Relaxed structures: Ca2Cu4ZnGa3

One point defect at a time was put into Ca2Cu4ZnGa3: Cu vacancy (site 3 of 3); Ga vacancy (5-fold site); Cu-on-Ga antisite (5-fold site). The perfect cell has 30 atoms. Its lattice was held, and the atoms relaxed.

Ca2Cu4ZnGa3 (P-4m2), relaxed in r2SCAN:
{"group": "P-4m2", "cell": {"a": 4.114, "c": 10.266}, "sites": [["Ca", "2g", 0, 0.5, 0.7523], ["Cu", "1a", 0, 0, 0], ["Cu", "1b", 0.5, 0.5, 0], ["Cu", "2g", 0, 0.5, 0.3651], ["Ga", "1d", 0, 0, 0.5], ["Ga", "2g", 0, 0.5, 0.1278], ["Zn", "1c", 0.5, 0.5, 0.5]]}

Ca2Cu4ZnGa3 (P-4m2), relaxed in PBEsol:
{"group": "P-4m2", "cell": {"a": 4.075, "c": 10.26}, "sites": [["Ca", "2g", 0, 0.5, 0.752], ["Cu", "1a", 0, 0, 0], ["Cu", "1b", 0.5, 0.5, 0], ["Cu", "2g", 0, 0.5, 0.3639], ["Ga", "1d", 0, 0, 0.5], ["Ga", "2g", 0, 0.5, 0.129], ["Zn", "1c", 0.5, 0.5, 0.5]]}

A neutral Cu vacancy (site 3 of 3) in Ca2Cu4ZnGa3 (P-4m2), 30-atom cell, relaxed in r2SCAN:
29
Lattice="4.1143 4.1143 0 -8.2286 4.1143 0 0 0 10.2659" pbc="T T T"
Cu -2.268 2.155 0.014
Cu -0.095 4.334 0.012
Cu -5.96 6.074 0.014
Cu -4.02 8.009 0.012
Ga 2.057 4.114 1.196
Ga -6.128 4.064 1.376
Ga -2.101 4.165 1.376
Ca 0 2.057 2.468
Ca -4.105 2.065 2.604
Ca -4.124 6.164 2.604
Cu 2.057 4.114 3.669
Cu -6.188 4.131 3.815
Cu -2.04 4.098 3.815
Ga -0.044 0.123 5.123
Zn -1.86 2.018 5.141
Zn 1.86 2.096 5.141
Ga 0.044 3.991 5.123
Ga -4.114 4.114 5.171
Zn -2.057 6.171 5.168
Cu 0.107 6.081 6.38
Cu -4.221 6.262 6.38
Ca -1.996 4.062 7.672
Ca -6.232 4.166 7.672
Ca 2.057 4.114 7.835
Ga -4.179 2.134 8.781
Ga -4.049 6.094 8.781
Ga 0 2.057 9.397
Cu -4.114 4.114 10.23
Cu -2.057 6.171 10.221

A neutral Cu vacancy (site 3 of 3) in Ca2Cu4ZnGa3 (P-4m2), 30-atom cell, relaxed in PBEsol:
29
Lattice="4.0748 4.0748 0 -8.1495 4.0748 0 0 0 10.2596" pbc="T T T"
Cu -2.238 2.139 0.009
Cu -0.097 4.283 0.007
Cu -5.911 6.011 0.009
Cu -3.977 7.941 0.007
Ga 2.037 4.075 1.202
Ga -6.069 4.022 1.391
Ga -2.08 4.127 1.391
Ca 0 2.037 2.458
Ca -4.06 2.039 2.605
Ca -4.089 6.11 2.605
Cu 2.037 4.075 3.657
Cu -6.129 4.093 3.804
Cu -2.02 4.057 3.804
Ga -0.043 0.121 5.128
Zn -1.852 1.997 5.146
Zn 1.852 2.078 5.146
Ga 0.043 3.954 5.128
Ga -4.075 4.075 5.168
Zn -2.037 6.112 5.168
Cu 0.1 6.027 6.393
Cu -4.174 6.198 6.393
Ca -1.979 4.025 7.662
Ca -6.17 4.124 7.662
Ca 2.037 4.075 7.835
Ga -4.144 2.117 8.774
Ga -4.006 6.032 8.774
Ga 0 2.037 9.327
Cu -4.075 4.075 10.234
Cu -2.037 6.112 10.222

A neutral Ga vacancy (5-fold site) in Ca2Cu4ZnGa3 (P-4m2), 30-atom cell, relaxed in r2SCAN:
29
Lattice="4.1143 4.1143 0 -8.2286 4.1143 0 0 0 10.2659" pbc="T T T"
Ga -6.17 4.131 1.264
Ga -2.059 4.098 1.264
Ga 2.057 4.114 1.272
Ca -4.104 6.167 2.5
Ca -0.011 6.176 2.5
Ca 0 2.057 2.647
Cu -6.143 4.081 3.712
Cu -2.085 4.147 3.712
Cu 2.057 4.114 3.751
Zn -2.216 2.095 5.121
Ga -0.041 4.266 5.126
Zn -6.012 6.133 5.121
Ga -4.074 8.077 5.126
Ga -4.114 4.114 5.185
Zn -2.057 6.171 5.187
Cu 0 2.057 6.124
Cu -4.155 2.097 6.686
Cu -4.074 6.132 6.686
Ca 2.057 4.114 7.658
Ca -6.219 4.15 7.768
Ca -2.01 4.079 7.768
Ga 0.136 6.065 9.128
Ga -4.25 6.278 9.128
Cu -0.003 0.243 10.237
Cu -1.745 2.041 10.216
Cu 1.745 2.073 10.216
Cu 0.003 3.872 10.237
Cu -2.057 6.171 10.246
Cu -4.114 4.114 10.253

A neutral Ga vacancy (5-fold site) in Ca2Cu4ZnGa3 (P-4m2), 30-atom cell, relaxed in PBEsol:
29
Lattice="4.0748 4.0748 0 -8.1495 4.0748 0 0 0 10.2596" pbc="T T T"
Ga 2.037 4.075 1.229
Ga -6.11 4.092 1.289
Ga -2.04 4.057 1.289
Ca -4.071 6.114 2.523
Ca -0.004 6.11 2.523
Ca 0 2.037 2.586
Cu -6.11 4.069 3.725
Cu -2.039 4.08 3.725
Cu 2.037 4.075 3.678
Zn -2.092 2.031 5.138
Ga 0.005 4.129 5.139
Zn -6.057 6.118 5.138
Ga -4.079 8.096 5.139
Ga -4.075 4.075 5.168
Zn -2.037 6.112 5.174
Cu 0 2.037 6.434
Cu -4.081 2.049 6.635
Cu -4.068 6.101 6.635
Ca 2.037 4.075 7.712
Ca -6.129 4.076 7.753
Ca -2.021 4.073 7.753
Ga 0.116 6.03 9.081
Ga -4.191 6.194 9.081
Cu 0.012 0.231 10.183
Cu -1.724 2.034 10.159
Cu 1.724 2.041 10.159
Cu -0.012 3.844 10.183
Cu -2.037 6.112 10.25
Cu -4.075 4.075 10.253

A neutral Cu-on-Ga antisite (5-fold site) in Ca2Cu4ZnGa3 (P-4m2), 30-atom cell, relaxed in r2SCAN:
30
Lattice="4.1143 4.1143 0 -8.2286 4.1143 0 0 0 10.2659" pbc="T T T"
Cu -3.924 4.038 0.012
Cu -1.993 5.978 0.01
Ga -6.127 4.071 1.117
Ga 2.003 4.158 1.304
Ga -2.009 4.059 1.487
Ca -4.122 6.175 2.433
Ca 0.019 2.03 2.629
Ca -4.132 2.069 2.584
Cu -6.168 4.107 3.612
Cu 2.089 4.072 3.734
Cu -2.085 4.14 3.887
Zn -2.118 2.011 5.134
Ga 0.036 4.167 5.133
Zn -6.064 6.119 5.111
Ga -4.067 8.12 5.11
Ga -4.196 4.175 5.166
Zn -2.129 6.253 5.166
Cu 0.03 2.024 6.33
Cu -4.171 2.101 6.53
Cu -4.12 6.175 6.701
Ca -2.06 4.111 7.663
Ca 2.06 4.107 7.703
Ca -6.201 4.135 7.838
Cu -0.068 2.12 8.688
Ga 0.058 6.103 8.968
Ga -4.191 6.234 9.187
Cu -0.071 0.263 10.245
Cu 1.782 2.124 10.242
Cu -1.959 2.114 10.253
Cu -0.067 4.014 10.258

A neutral Cu-on-Ga antisite (5-fold site) in Ca2Cu4ZnGa3 (P-4m2), 30-atom cell, relaxed in PBEsol:
30
Lattice="4.0748 4.0748 0 -8.1495 4.0748 0 0 0 10.2596" pbc="T T T"
Cu -3.883 3.993 0.008
Cu -1.967 5.918 0.007
Ga -6.069 4.033 1.122
Ga 1.978 4.125 1.327
Ga -1.985 4.015 1.494
Ca -4.083 6.117 2.426
Ca 0.021 2.009 2.633
Ca -4.094 2.051 2.587
Cu -6.106 4.064 3.594
Cu 2.068 4.034 3.73
Cu -2.069 4.105 3.867
Zn -2.097 2 5.131
Ga 0.029 4.128 5.129
Zn -6.006 6.057 5.106
Ga -4.024 8.04 5.105
Ga -4.154 4.134 5.163
Zn -2.105 6.19 5.165
Cu 0.031 2.003 6.337
Cu -4.131 2.082 6.538
Cu -4.079 6.113 6.709
Ca -2.037 4.07 7.661
Ca 2.041 4.065 7.691
Ca -6.146 4.1 7.84
Cu -0.071 2.102 8.674
Ga 0.062 6.041 8.947
Ga -4.151 6.175 9.176
Cu -0.08 0.263 10.239
Cu -1.939 2.092 10.246
Cu 1.762 2.114 10.237
Cu -0.065 3.974 10.249
